Computed properties of ScAgNiGa (F-43m)

This crystal was built from ScPtNiGa (P63mc) by replacing Pt by Ag, then relaxing it anew from a structure of space group F-43m.

We optimised the atoms and lattice with plane-wave r2SCAN in VASP, keeping the symmetry. We then ran the hybrid HSE06 (VASP) on the result. For comparison we relaxed it with PBEsol (VASP).

Computing times, on virtual CPUs of a shared Intel Xeon server
Method | k-points | One run
r2SCAN (VASP) | 10×10×10 | not given
r2SCAN (GPAW) | 10×10×10 | 7.9 min on 2 CPUs
PBEsol (VASP) | 10×10×10 | not given
revTPSS (VASP) | 10×10×10 | not given
TM (VASP) | 10×10×10 | not given
HSE06 (VASP) | 8×8×8 | not given
RPA@r2SCAN (VASP) | n/a | not given
PBEsol+DMFT (w2dynamics) | 12×12×12 | not given
One run is the wall time to compute the 4-atom cell from scratch, at fixed geometry with those k-points, plus any analysis of its bands, orbitals and charges, which differs between methods. HSE06 (VASP) takes its exact exchange from every second k-point along each axis. The RPA's time for a cell covers about twenty starts of its program, on the primitive cell and several k-meshes, which count as one run. DMFT's k-points and times are for primitive cells, which can have fewer atoms, and one run covers its bands and all the iterations of its loop.

The properties listed below are for a state with no moment on Ni. The Fermi velocity is from interpolated bands, which at times puts it 10 to 20% too low. HSE06 tends to make a metal's bands too wide and its moments too large, so a GGA is often nearer to measurement. The density of states is a broadened average over interpolated bands, and can be 20% or more from the value at the Fermi level itself.

Property | Method and value
Formation energy (eV/atom) | r2SCAN gives −0.354, PBEsol gives −0.392
Volume per atom (Å³) | r2SCAN gives 15.55, PBEsol gives 15.22
Density of states at E_F (states/eV per atom) | r2SCAN gives 0.55, HSE06 gives 0.40, PBEsol gives 0.59
Mean Fermi velocity (10⁵ m/s) | r2SCAN gives 4.6, HSE06 gives 6.1, PBEsol gives 4.4

It has no band gap in r2SCAN, and the states at the Fermi level are mainly Ni d and Sc d. It has none in HSE06 either. Dynamical mean-field theory (PBEsol+DMFT in w2dynamics; U = 8.5 eV and J = 0.93 eV on Ni d) describes the paramagnet at 600 K. Such results depend on U and J. The paramagnet is a Fermi liquid. It has a mass enhancement of 1.2 and no large unscreened d moment.

At 0 K, the machine-learned potential PET-OMat-S finds no imaginary vibration in a supercell of 32 atoms. In r2SCAN another structure, of space group P63mc, lies 63 meV/atom lower. The RPA's numerical error is about 5 meV per atom in a crystal with a clear gap and 15 in one without, or at times three times that, so it doesn't resolve smaller differences. Its formation energies count from magnetic elements whose own energies can be 0.1 to 0.2 eV per atom off. In RPA@r2SCAN (VASP), at the r2SCAN geometry, this crystal's formation energy from the elements is −0.355 eV/atom, and another structure, of space group P63mc, lies 36 meV/atom lower.

data_ScAgNiGa
_symmetry_space_group_name_H-M 'F-43m'
_symmetry_Int_Tables_number 216
_cell_length_a 6.289
_cell_length_b 6.289
_cell_length_c 6.289
_cell_angle_alpha 90
_cell_angle_beta 90
_cell_angle_gamma 90
loop_
_atom_site_label
_atom_site_fract_x
_atom_site_fract_y
_atom_site_fract_z
Sc1 0 0 0
Ni1 0.25 0.25 0.25
Ga1 0 0 0.5
Ag1 0.25 0.25 0.75